Relaxed structures: GaP

One point defect at a time was put into GaP: Ga-on-P antisite; Ga vacancy; H interstitial. The perfect cell has 28 atoms. Its lattice was held, and the atoms relaxed.

A neutral Ga-on-P antisite in GaP (R-3m), 28-atom cell, spin-polarized, relaxed in PBEsol (GPAW):
{"group": "R3", "cell": {"a": 10.219, "c": 19.192}, "sites": [["Ga", "3a", 0, 0, 0.0573], ["Ga", "3a", 0, 0, 0.4359], ["Ga", "3a", 0, 0, 0.5644], ["Ga", "9b", 0.0491, 0.8048, 0.105], ["Ga", "9b", 0.0501, 0.8078, 0.2317], ["Ga", "9b", 0.1402, 0.4248, 0.4356], ["Ga", "9b", 0.1426, 0.4273, 0.5625], ["P", "3a", 0, 0, 0.9374], ["P", "9b", 0.048, 0.811, 0.7251], ["P", "9b", 0.049, 0.811, 0.6111], ["P", "9b", 0.1441, 0.4286, 0.0557], ["P", "9b", 0.1443, 0.4279, 0.9417]]}

A neutral Ga vacancy in GaP (R-3m), 28-atom cell, relaxed in PBE (VASP):
{"group": "R3", "cell": {"a": 10.277, "c": 19.304}, "sites": [["Ga", "3a", 0, 0, 0.5505], ["Ga", "9b", 0.0409, 0.2355, 0.2485], ["Ga", "9b", 0.0474, 0.2462, 0.3774], ["Ga", "9b", 0.1477, 0.7237, 0.7101], ["Ga", "9b", 0.1499, 0.714, 0.5809], ["P", "3a", 0, 0, 0.0878], ["P", "3a", 0, 0, 0.202], ["P", "9b", 0.0442, 0.2197, 0.7502], ["P", "9b", 0.0485, 0.2377, 0.8638], ["P", "9b", 0.135, 0.7156, 0.201], ["P", "9b", 0.1413, 0.7133, 0.0856]]}

A neutral Ga vacancy in GaP (R-3m), 28-atom cell, relaxed in PBEsol (GPAW):
{"group": "R3", "cell": {"a": 10.219, "c": 19.192}, "sites": [["Ga", "3a", 0, 0, 0.0202], ["Ga", "9b", 0.0469, 0.8168, 0.6567], ["Ga", "9b", 0.0579, 0.8144, 0.5281], ["Ga", "9b", 0.1342, 0.4197, 0.8609], ["Ga", "9b", 0.138, 0.4311, 0.9894], ["P", "3a", 0, 0, 0.3692], ["P", "3a", 0, 0, 0.4835], ["P", "9b", 0.0471, 0.8082, 0.1525], ["P", "9b", 0.0491, 0.8009, 0.0367], ["P", "9b", 0.1445, 0.4297, 0.3748], ["P", "9b", 0.1617, 0.4519, 0.4886]]}

A neutral H interstitial in GaP (R-3m), 28-atom cell, relaxed in PBE (VASP):
{"group": "R-3", "cell": {"a": 10.277, "c": 19.304}, "sites": [["Ga", "6c", 0, 0, 0.0867], ["Ga", "18f", 0.0467, 0.2365, 0.603], ["Ga", "18f", 0.0487, 0.2374, 0.7306], ["H", "3a", 0, 0, 0], ["P", "6c", 0, 0, 0.4424], ["P", "18f", 0.0485, 0.2393, 0.2257], ["P", "18f", 0.0489, 0.2443, 0.1109]]}

A neutral H interstitial in GaP (R-3m), 28-atom cell, relaxed in PBEsol (GPAW):
{"group": "R-3", "cell": {"a": 10.219, "c": 19.192}, "sites": [["Ga", "6c", 0, 0, 0.4122], ["Ga", "18f", 0.0467, 0.8105, 0.1035], ["Ga", "18f", 0.0487, 0.8115, 0.2305], ["H", "3b", 0, 0, 0.5], ["P", "6c", 0, 0, 0.0576], ["P", "18f", 0.0487, 0.809, 0.7258], ["P", "18f", 0.0492, 0.8039, 0.611]]}
